Monoclinic LiSrMgSiN3 from first principles

LiSrMgSiN3 was modelled from LiCaMgSiN3 (C2/m) by replacing Ca by Sr.

The geometry is from PBEsol (VASP, 520 eV cutoff) under symmetry constraints. Values from the hybrid HSE06 (VASP), the machine-learned potential PET-MAD-S 1.6 and r2SCAN (VASP) follow a separate relaxation.

Computing times, on virtual CPUs of a shared Intel Xeon server
Method | k-points | One run
PBEsol (VASP) | 6×6×5 | 5.8 min on 1 CPU
r2SCAN (VASP) | 6×6×5 | 3.8 min on 6 CPUs
HSE06 (VASP) | 3×3×3 | 3.2 min on 16 CPUs
PET-MAD-S 1.6 | n/a | under 1 s on 1 CPU
One run is the wall time to compute the 14-atom cell from scratch, at fixed geometry with those k-points, plus any analysis of its bands, orbitals and charges, which differs between methods. Semilocal runs correct the energies, forces and stresses of HSE06 (VASP) for a coarse k-mesh, and a single run's time leaves them out.

The HSE06 k-mesh is coarse, which can put its gap about 0.05 eV off.

data_LiSrMgSiN3
_symmetry_space_group_name_H-M 'C2/m'
_symmetry_Int_Tables_number 12
_cell_length_a 5.728
_cell_length_b 9.912
_cell_length_c 6.118
_cell_angle_alpha 90
_cell_angle_beta 97.76
_cell_angle_gamma 90
loop_
_atom_site_label
_atom_site_fract_x
_atom_site_fract_y
_atom_site_fract_z
Li1 0.1988 0 0.4157
N1 0.3141 0 0.1042
N2 0.2376 0.3562 0.3192
Mg1 0 0.261 0.5
Si1 0.6269 0 0.1816
Sr1 0 0.1866 0

Sr has 6 N at 2.60 to 2.79 Å; Li has 3 N at 2.10 to 2.15 Å; Mg has 4 N at 2.09 Å.

At 0 K, PBEsol finds no imaginary vibration at the zone centre.

Band gap (eV): PBEsol gives 2.93, HSE06 gives 4.19, r2SCAN gives 3.57
Formation energy (eV/atom): PBEsol gives −1.098, HSE06 gives −1.056, PET-MAD-S 1.6 gives −1.181, r2SCAN gives −1.192
Volume per atom (Å³): PBEsol gives 12.29, HSE06 gives 12.31, PET-MAD-S 1.6 gives 12.34, r2SCAN gives 12.35
Mean static permittivity: PBEsol gives 13.3
Bulk modulus (GPa): PBEsol gives 104, PET-MAD-S 1.6 gives 105
Harmonic-mean electron mass (m_e): PBEsol gives 0.383, HSE06 gives 0.398

In PBEsol the gap is indirect; the valence edge is mainly N p. r2SCAN-L in the program VASP has no result, as its relaxation didn't settle in 14 steps.